Relaxed structures: YGa2

Hydrostatic pressure was applied to YGa2. The atoms and the lattice relaxed at each pressure.

YGa2 (P6/mmm), relaxed in r2SCAN+SOC (our DFT code):
{"group": "P6/mmm", "cell": {"a": 4.172, "c": 4.144}, "sites": [["Ga", "2d", "1/3", "2/3", 0.5], ["Y", "1a", 0, 0, 0]]}

YGa2 (P6/mmm), relaxed in vdW-DF-C09 (SIESTA):
{"group": "P6/mmm", "cell": {"a": 4.193, "c": 4.015}, "sites": [["Ga", "2d", "1/3", "2/3", 0.5], ["Y", "1a", 0, 0, 0]]}

YGa2 (P6/mmm), at 1 GPa, relaxed in r2SCAN (our DFT code):
{"group": "P6/mmm", "cell": {"a": 4.16, "c": 4.119}, "sites": [["Ga", "2d", "1/3", "2/3", 0.5], ["Y", "1a", 0, 0, 0]]}

YGa2 (P6/mmm), at 1 GPa, relaxed in PBEsol (our DFT code):
{"group": "P6/mmm", "cell": {"a": 4.151, "c": 4.012}, "sites": [["Ga", "2d", "1/3", "2/3", 0.5], ["Y", "1a", 0, 0, 0]]}

YGa2 (P6/mmm), at 1 GPa, relaxed in PBE (GPAW):
{"group": "P6/mmm", "cell": {"a": 4.223, "c": 4.071}, "sites": [["Ga", "2d", "1/3", "2/3", 0.5], ["Y", "1a", 0, 0, 0]]}

YGa2 (P6/mmm), at 1 GPa, relaxed in r2SCAN+SOC (our DFT code):
{"group": "P6/mmm", "cell": {"a": 4.159, "c": 4.119}, "sites": [["Ga", "2d", "1/3", "2/3", 0.5], ["Y", "1a", 0, 0, 0]]}

YGa2 (P6/mmm), at 1 GPa, relaxed in vdW-DF-C09 (SIESTA):
{"group": "P6/mmm", "cell": {"a": 4.183, "c": 3.987}, "sites": [["Ga", "2d", "1/3", "2/3", 0.5], ["Y", "1a", 0, 0, 0]]}

YGa2 (P6/mmm), at 2 GPa, relaxed in r2SCAN (our DFT code):
{"group": "P6/mmm", "cell": {"a": 4.147, "c": 4.095}, "sites": [["Ga", "2d", "1/3", "2/3", 0.5], ["Y", "1a", 0, 0, 0]]}

YGa2 (P6/mmm), at 2 GPa, relaxed in PBEsol (our DFT code):
{"group": "P6/mmm", "cell": {"a": 4.141, "c": 3.981}, "sites": [["Ga", "2d", "1/3", "2/3", 0.5], ["Y", "1a", 0, 0, 0]]}

YGa2 (P6/mmm), at 2 GPa, relaxed in PBE (GPAW):
{"group": "P6/mmm", "cell": {"a": 4.213, "c": 4.033}, "sites": [["Ga", "2d", "1/3", "2/3", 0.5], ["Y", "1a", 0, 0, 0]]}

YGa2 (P6/mmm), at 2 GPa, relaxed in r2SCAN+SOC (our DFT code):
{"group": "P6/mmm", "cell": {"a": 4.147, "c": 4.095}, "sites": [["Ga", "2d", "1/3", "2/3", 0.5], ["Y", "1a", 0, 0, 0]]}

YGa2 (P6/mmm), at 2 GPa, relaxed in vdW-DF-C09 (SIESTA):
{"group": "P6/mmm", "cell": {"a": 4.179, "c": 3.938}, "sites": [["Ga", "2d", "1/3", "2/3", 0.5], ["Y", "1a", 0, 0, 0]]}

YGa2 (P6/mmm), at 4 GPa, relaxed in r2SCAN (our DFT code):
{"group": "P6/mmm", "cell": {"a": 4.125, "c": 4.05}, "sites": [["Ga", "2d", "1/3", "2/3", 0.5], ["Y", "1a", 0, 0, 0]]}

YGa2 (P6/mmm), at 4 GPa, relaxed in PBEsol (our DFT code):
{"group": "P6/mmm", "cell": {"a": 4.128, "c": 3.913}, "sites": [["Ga", "2d", "1/3", "2/3", 0.5], ["Y", "1a", 0, 0, 0]]}

YGa2 (P6/mmm), at 4 GPa, relaxed in r2SCAN+SOC (our DFT code):
{"group": "P6/mmm", "cell": {"a": 4.124, "c": 4.05}, "sites": [["Ga", "2d", "1/3", "2/3", 0.5], ["Y", "1a", 0, 0, 0]]}
